Relaxed structures: WIrO4

Films of WIrO4 with (010) faces were cut to different thicknesses. Each has the bulk's composition, and bare surfaces. Indices refer to the conventional cell of the ordered crystal (Cmmm). On the tetragonal axes of the simpler crystal in which W and Ir aren't told apart, (010) is of the type {110}. The in-plane lattice was held at the bulk's, and all atoms relaxed.

WIrO4 (Cmmm), relaxed in r2SCAN (VASP):
{"group": "Cmmm", "cell": {"a": 6.552, "b": 6.705, "c": 3.043}, "sites": [["Ir", "2a", 0, 0, 0], ["O", "4h", 0.2065, 0, 0.5], ["O", "4i", 0, 0.3034, 0], ["W", "2c", 0, 0.5, 0.5]]}

WIrO4 (Cmmm), relaxed in LDA (SIESTA):
{"group": "Cmmm", "cell": {"a": 6.462, "b": 6.594, "c": 3.009}, "sites": [["Ir", "2a", 0, 0, 0], ["O", "4h", 0.2029, 0, 0.5], ["O", "4i", 0, 0.3005, 0], ["W", "2c", 0, 0.5, 0.5]]}

The (010) surface of WIrO4 (Cmmm), 6.7 Å film, relaxed in r2SCAN (VASP):
12
Lattice="3.0435 0 0 0 6.5526 0 0 0 19.0046" pbc="T T F"
O 0 0 6.525
W 1.522 0 7.743
O 1.522 1.931 7.809
O 1.522 4.622 7.809
Ir 0 3.276 7.881
O 0 0 9.059
O 0 3.276 9.945
Ir 0 0 11.124
O 1.522 1.346 11.196
O 1.522 5.207 11.196
W 1.522 3.276 11.262
O 0 3.276 12.48

The (010) surface of WIrO4 (Cmmm), 6.7 Å film, relaxed in LDA (SIESTA):
12
Lattice="3.0084 0 0 0 6.463 0 0 0 19.0046" pbc="T T F"
O 0 0 6.54
W 1.504 0 7.744
O 1.504 1.933 7.82
O 1.504 4.53 7.82
Ir 0 3.232 7.915
O 0 0 9.057
O 0 3.232 9.947
Ir 0 0 11.089
O 1.504 1.299 11.185
O 1.504 5.164 11.185
W 1.504 3.232 11.261
O 0 3.232 12.465

The (010) surface of WIrO4 (Cmmm), 10.0 Å film, relaxed in r2SCAN (VASP):
18
Lattice="3.0435 0 0 0 6.5526 0 0 0 22.3466" pbc="T T F"
O 0 0 6.615
W 1.522 0 7.787
O 1.522 1.931 7.799
O 1.522 4.622 7.799
Ir 0 3.276 7.855
O 0 0 9.139
O 0 3.276 9.88
Ir 0 0 11.173
O 1.522 1.353 11.173
W 1.522 3.276 11.173
O 1.522 5.2 11.173
O 0 3.276 12.467
O 0 0 13.207
O 1.522 1.931 14.548
Ir 0 3.276 14.492
O 1.522 4.622 14.548
W 1.522 0 14.56
O 0 0 15.732

The (010) surface of WIrO4 (Cmmm), 10.0 Å film, relaxed in LDA (SIESTA):
18
Lattice="3.0084 0 0 0 6.463 0 0 0 22.3466" pbc="T T F"
O 0 0 6.675
W 1.504 0 7.841
O 1.504 1.927 7.84
O 1.504 4.536 7.84
Ir 0 3.232 7.9
O 0 0 9.192
O 0 3.232 9.89
Ir 0 0 11.173
O 1.504 1.311 11.173
W 1.504 3.232 11.173
O 1.504 5.152 11.173
O 0 3.232 12.457
O 0 0 13.155
Ir 0 3.232 14.446
W 1.504 0 14.506
O 1.504 1.927 14.507
O 1.504 4.536 14.507
O 0 0 15.672

The (010) surface of WIrO4 (Cmmm), 13.4 Å film, relaxed in r2SCAN (VASP):
24
Lattice="3.0435 0 0 0 6.5526 0 0 0 25.6886" pbc="T T F"
O 0 0 6.589
W 1.522 0 7.743
O 1.522 1.929 7.776
Ir 0 3.276 7.841
O 1.522 4.623 7.776
O 0 0 9.093
O 0 3.276 9.914
Ir 0 0 11.144
O 1.522 1.352 11.153
W 1.522 3.276 11.19
O 1.522 5.201 11.153
O 0 3.276 12.53
O 0 0 13.159
W 1.522 0 14.498
O 1.522 1.924 14.536
Ir 0 3.276 14.545
O 1.522 4.628 14.536
O 0 0 15.775
O 0 3.276 16.596
Ir 0 0 17.848
O 1.522 1.347 17.913
W 1.522 3.276 17.945
O 1.522 5.205 17.913
O 0 3.276 19.099

The (010) surface of WIrO4 (Cmmm), 13.4 Å film, relaxed in LDA (SIESTA):
24
Lattice="3.0084 0 0 0 6.463 0 0 0 25.6886" pbc="T T F"
O 0 0 6.667
W 1.504 0 7.825
O 1.504 1.927 7.861
Ir 0 3.232 7.933
O 1.504 4.536 7.861
O 0 0 9.17
O 0 3.232 9.962
Ir 0 0 11.161
O 1.504 1.311 11.175
W 1.504 3.232 11.229
O 1.504 5.152 11.175
O 0 3.232 12.561
O 0 0 13.127
W 1.504 0 14.459
O 1.504 1.921 14.514
Ir 0 3.232 14.528
O 1.504 4.542 14.514
O 0 0 15.726
O 0 3.232 16.518
Ir 0 0 17.756
O 1.504 1.304 17.828
O 1.504 5.159 17.828
W 1.504 3.232 17.864
O 0 3.232 19.021
